Crystal record: SrNiPdGaSi (P4/nmm)

This crystal was derived from SrPd2GaSi (P4/nmm) by making a 1 + 1 superlattice of Pd and Ni (110) planes (on the ordered crystal's own axes).

We optimised the atoms and lattice with plane-wave r2SCAN in our DFT code, keeping the symmetry. For comparison we relaxed it with the hybrid HSE06 (our DFT code), PBEsol (our DFT code) and the machine-learned potential SevenNet-0.

Computing times, on virtual CPUs of a shared AMD EPYC server
Method | k-points | One run
r2SCAN (our DFT code) | 8×8×4 | 68 s on 1 CPU
r2SCAN (VASP) | 8×8×4 | not given
PBEsol (our DFT code) | 8×8×4 | 47 s on 1 CPU
MS-B86bl (VASP) | 8×8×4 | not given
r2SCAN (our DFT code, second run) | 8×8×4 | 55 s on 1 CPU
HSE06 (our DFT code) | 8×8×4 | 54 s on 8 CPUs
SevenNet-0 | n/a | under 1 s on 1 CPU
One run is the wall time to compute the 10-atom cell from scratch, at fixed geometry with those k-points, plus any analysis of its bands, orbitals and charges, which differs between methods.

The properties listed below are for a state with no moment on Ni. HSE06 tends to make a metal's bands too wide and its moments too large, so a GGA is often nearer to measurement. The density of states is a broadened average over interpolated bands, and can be 20% or more from the value at the Fermi level itself.

The crystal is tetragonal (P4/nmm). Its primitive cell in fractional coordinates:
a, b, c = 4.185, 4.185, 10.288 Å; α, β, γ = 90°, 90°, 90°
Si 0 0.5 0.8997
Si 0.5 0 0.1003
Ga 0 0 0.5
Ga 0.5 0.5 0.5
Sr 0 0.5 0.2373
Sr 0.5 0 0.7627
Ni 0 0 0
Ni 0.5 0.5 0
Pd 0 0.5 0.6485
Pd 0.5 0 0.3515

Method | Formation energy (eV/atom) | Volume per atom (Å³) | Bulk modulus (GPa) | Density of states within 0.4 eV of E_F (states/eV per atom)
r2SCAN | −0.651 | 18.02 | n/a | 0.54
HSE06 | −0.667 | 18.11 | n/a | 0.44
PBEsol | −0.661 | 17.61 | n/a | 0.57
SevenNet-0 | −0.676 | 18.35 | 88 | n/a

It has no band gap in r2SCAN. It has none in HSE06 either.

At 0 K, SevenNet-0 finds no imaginary vibration in a supercell of 40 atoms.